HfZr4Se5Te5 (P3m1)

HfZr4Se5Te5 was built from HfTi4Se5Te5 (P3m1; itself made from HfTi4Se10 by substitution) by replacing Ti by Zr.

VASP relaxed the cell in r2SCAN+rVV10, with PBE PAW potentials (Se, Zr_sv, Te, Hf_pv), a 450 eV cutoff, Gaussian smearing of 0.1 eV. That geometry also served for the hybrid HSE06 (VASP). A copy was also relaxed with rev-vdW-DF2 (VASP).

Computing times, on virtual CPUs of a shared Intel Xeon server
Method | k-points | One run
r2SCAN+rVV10 (VASP) | 10×10×1 | 2.5 min on 16 CPUs
rev-vdW-DF2 (VASP) | 10×10×1 | 2.2 min on 12 CPUs
SCAN+rVV10 (VASP) | 10×10×1 | 4.6 min on 4 CPUs
HSE06 (VASP) | 10×10×1 | 54 min on 16 CPUs
One run is the wall time to compute the 15-atom cell from scratch, at fixed geometry with those k-points, plus any analysis of its bands, orbitals and charges, which differs between methods. HSE06 (VASP) takes its exact exchange from every second k-point along each axis.

HSE06 tends to make a metal's bands too wide and its moments too large, so a GGA is often nearer to measurement. The density of states is a broadened average over interpolated bands, and can be 20% or more from the value at the Fermi level itself.

The crystal is trigonal, P3m1 (No. 156), with a = 3.887 Å, c = 32.500 Å. Its sites are Zr 1a (0, 0, 0.2861), 1a (0, 0, 0.0997), 1a (0, 0, 0.9133), 1a (0, 0, 0.6975); Se 1c (2/3, 1/3, 0.2408), 1c (2/3, 1/3, 0.0527), 1c (2/3, 1/3, 0.6519), 1b (1/3, 2/3, 0.1467), 1b (1/3, 2/3, 0.9586); Te 1c (2/3, 1/3, 0.8560), 1c (2/3, 1/3, 0.4447), 1b (1/3, 2/3, 0.7546), 1b (1/3, 2/3, 0.5544), 1b (1/3, 2/3, 0.3434); Hf 1a (0, 0, 0.4995).

Property | r2SCAN+rVV10 | HSE06 | rev-vdW-DF2
Formation energy (eV/atom) | −1.294 | n/a | −1.113
Volume per atom (Å³) | 28.35 | n/a | 27.51
Density of states within 0.4 eV of E_F (states/eV per atom) | 0.22 | 0.16 | 0.29

It has no band gap in r2SCAN+rVV10. It has none in HSE06 either.